Relaxed structures: Zr4NbCN4

One point defect at a time was put into Zr4NbCN4: Nb-on-Zr antisite (next to 6 N); B interstitial. The perfect cell has 30 atoms. Its lattice was held, and the atoms relaxed.

Zr4NbCN4 (R-3m), relaxed in r2SCAN+SOC:
{"group": "R-3m", "cell": {"a": 3.245, "c": 39.43}, "sites": [["C", "3a", 0, 0, 0], ["N", "6c", 0, 0, 0.1986], ["N", "6c", 0, 0, 0.4028], ["Nb", "3b", 0, 0, 0.5], ["Zr", "6c", 0, 0, 0.1028], ["Zr", "6c", 0, 0, 0.2998]]}

A neutral Nb-on-Zr antisite (next to 6 N) in Zr4NbCN4 (R-3m), 30-atom cell, relaxed in r2SCAN:
30
Lattice="4.8672 -2.8101 0 0 -5.6201 0 0 1.8734 -13.1447" pbc="T T T"
C 0 -3.748 -13.126
C 3.244 -3.746 -13.129
C 1.623 -0.936 -13.129
Zr 3.255 -5.626 -11.81
Zr 1.612 -2.815 -11.81
Zr 0 0.009 -11.81
N 1.625 -4.685 -10.396
N 0 -1.87 -10.397
N 3.242 -1.875 -10.396
Zr 3.244 -3.748 -9.112
Zr 1.623 -0.938 -9.112
Nb 0 -3.746 -9.009
N 3.148 -5.566 -7.818
N 1.719 -2.756 -7.818
N 0 -0.11 -7.82
Nb 1.456 -4.589 -6.642
Nb 0 -2.066 -6.648
Nb 3.412 -1.779 -6.642
N 3.246 -3.747 -5.358
N 1.621 -0.937 -5.358
N 0 -3.744 -5.233
Zr 3.25 -5.622 -4.045
Zr 1.617 -2.812 -4.045
Zr 0 0.007 -4.044
N 1.632 -4.688 -2.745
N 0 -1.863 -2.745
N 3.236 -1.878 -2.745
Zr 0 -3.747 -1.315
Zr 3.245 -3.746 -1.316
Zr 1.622 -0.935 -1.316

A neutral Nb-on-Zr antisite (next to 6 N) in Zr4NbCN4 (R-3m), 30-atom cell, relaxed in PBEsol (doubtful: it relaxed to a cell whose proportions differ from the given one's by over 8%):
30
Lattice="4.8275 -2.7871 0 0 -5.5743 0 0 1.8581 -13.053" pbc="T T T"
C 0 -3.717 -13.033
C 3.217 -3.716 -13.039
C 1.61 -0.928 -13.039
Zr 3.226 -5.578 -11.718
Zr 1.601 -2.791 -11.718
Zr 0 0.007 -11.717
N 1.602 -4.641 -10.323
N 0 -1.867 -10.325
N 3.226 -1.854 -10.323
Nb 0 -3.715 -8.975
Zr 3.217 -3.717 -9.048
Zr 1.61 -0.93 -9.048
N 3.15 -5.536 -7.762
N 1.677 -2.749 -7.762
N 0 -0.076 -7.763
Nb 1.483 -4.572 -6.577
Nb 0 -2.006 -6.582
Nb 3.345 -1.785 -6.577
N 3.221 -3.717 -5.342
N 1.607 -0.929 -5.342
N 0 -3.715 -5.228
Zr 3.221 -5.575 -4.013
Zr 1.607 -2.788 -4.013
Zr 0 0.003 -4.011
N 1.616 -4.649 -2.715
N 0 -1.851 -2.715
N 3.212 -1.862 -2.715
Zr 0 -3.717 -1.319
Zr 3.219 -3.716 -1.317
Zr 1.609 -0.929 -1.317

A neutral Nb-on-Zr antisite (next to 6 N) in Zr4NbCN4 (R-3m), 30-atom cell, relaxed in r2SCAN+SOC:
30
Lattice="4.8674 -2.8102 0 0 -5.6204 0 0 1.8735 -13.1432" pbc="T T T"
C 0 -3.748 -13.124
C 3.244 -3.747 -13.128
C 1.623 -0.936 -13.128
Zr 3.255 -5.626 -11.809
Zr 1.612 -2.816 -11.809
Zr 0 0.009 -11.808
N 1.625 -4.686 -10.395
N 0 -1.87 -10.396
N 3.242 -1.875 -10.395
Zr 3.244 -3.748 -9.11
Zr 1.623 -0.938 -9.11
Nb 0 -3.747 -9.008
N 3.148 -5.567 -7.817
N 1.719 -2.756 -7.817
N 0 -0.11 -7.819
Nb 1.456 -4.589 -6.641
Nb 0 -2.066 -6.648
Nb 3.412 -1.779 -6.641
N 3.247 -3.747 -5.357
N 1.621 -0.937 -5.357
N 0 -3.744 -5.232
Zr 3.25 -5.622 -4.045
Zr 1.617 -2.812 -4.045
Zr 0 0.007 -4.043
N 1.632 -4.688 -2.745
N 0 -1.864 -2.745
N 3.236 -1.878 -2.745
Zr 0 -3.747 -1.315
Zr 3.246 -3.746 -1.316
Zr 1.622 -0.936 -1.316

A neutral B interstitial in Zr4NbCN4 (R-3m), 30-atom cell, relaxed in r2SCAN:
31
Lattice="4.8672 -2.8101 0 0 -5.6201 0 0 1.8734 -13.1447" pbc="T T T"
Zr 3.239 -5.668 -11.826
Zr 1.628 -2.858 -11.826
Zr 0 -0.043 -11.838
N 1.634 -4.747 -10.449
N 0 -1.937 -10.435
N 3.233 -1.937 -10.449
Zr 0 -3.838 -9.192
Zr 3.24 -3.808 -9.163
Zr 1.628 -0.998 -9.163
N 3.179 -5.698 -7.933
N 1.688 -2.888 -7.933
N 0 -0.102 -7.61
Nb 0 -2.431 -6.728
Nb 1.814 -4.577 -6.537
Nb 3.053 -1.767 -6.537
B 0 -0.423 -6.158
N 3.58 -3.725 -5.467
N 1.287 -0.915 -5.467
N 0 -3.9 -5.271
Zr 3.209 -5.622 -4.07
Zr 1.658 -2.812 -4.07
Zr 0 0.044 -3.831
N 1.645 -4.685 -2.684
N 0 -1.9 -2.733
N 3.223 -1.875 -2.684
Zr 0 -3.765 -1.32
Zr 3.23 -3.783 -1.322
Zr 1.638 -0.973 -1.322
C 3.246 -5.653 -0.005
C 1.621 -2.843 -0.005
C 0 -0.045 0

A neutral B interstitial in Zr4NbCN4 (R-3m), 30-atom cell, relaxed in PBEsol (doubtful: it relaxed to a cell whose proportions differ from the given one's by over 8%):
31
Lattice="4.8275 -2.7871 0 0 -5.5743 0 0 1.8581 -13.053" pbc="T T T"
Zr 0 -0.046 -11.753
Zr 3.214 -5.622 -11.735
Zr 1.613 -2.835 -11.735
N 1.617 -4.704 -10.384
N 0 -1.921 -10.373
N 3.21 -1.917 -10.384
Zr 0 -3.81 -9.126
Zr 3.224 -3.771 -9.105
Zr 1.604 -0.983 -9.105
N 3.175 -5.648 -7.878
N 1.653 -2.861 -7.878
N 0 -0.092 -7.549
Nb 0 -2.386 -6.655
Nb 1.823 -4.55 -6.53
Nb 3.004 -1.763 -6.53
B 0 -0.363 -6.087
N 3.534 -3.688 -5.423
N 1.294 -0.901 -5.423
N 0 -3.906 -5.269
Zr 3.196 -5.591 -4.027
Zr 1.632 -2.804 -4.027
Zr 0 0.038 -3.787
N 1.639 -4.651 -2.659
N 0 -1.899 -2.706
N 3.189 -1.864 -2.659
Zr 3.204 -3.753 -1.318
Zr 0 -3.738 -1.316
Zr 1.623 -0.966 -1.318
C 3.22 -5.61 -0.002
C 1.608 -2.823 -0.002
C 0 -0.046 0

A neutral B interstitial in Zr4NbCN4 (R-3m), 30-atom cell, relaxed in r2SCAN+SOC:
31
Lattice="4.8674 -2.8102 0 0 -5.6204 0 0 1.8735 -13.1432" pbc="T T T"
Zr 3.239 -5.668 -11.824
Zr 1.628 -2.858 -11.824
Zr 0 -0.043 -11.837
N 1.634 -4.747 -10.448
N 0 -1.937 -10.434
N 3.233 -1.937 -10.448
Zr 0 -3.838 -9.191
Zr 3.24 -3.809 -9.162
Zr 1.628 -0.998 -9.162
N 3.179 -5.699 -7.932
N 1.688 -2.888 -7.932
N 0 -0.102 -7.609
Nb 0 -2.432 -6.727
Nb 1.814 -4.577 -6.536
Nb 3.054 -1.767 -6.536
B 0 -0.423 -6.158
N 3.581 -3.725 -5.466
N 1.287 -0.915 -5.466
N 0 -3.901 -5.27
Zr 3.209 -5.623 -4.07
Zr 1.658 -2.812 -4.07
Zr 0 0.044 -3.831
N 1.645 -4.685 -2.683
N 0 -1.901 -2.733
N 3.223 -1.875 -2.683
Zr 0 -3.766 -1.32
Zr 3.23 -3.784 -1.322
Zr 1.638 -0.974 -1.322
C 3.246 -5.654 -0.005
C 1.621 -2.844 -0.005
C 0 -0.045 0
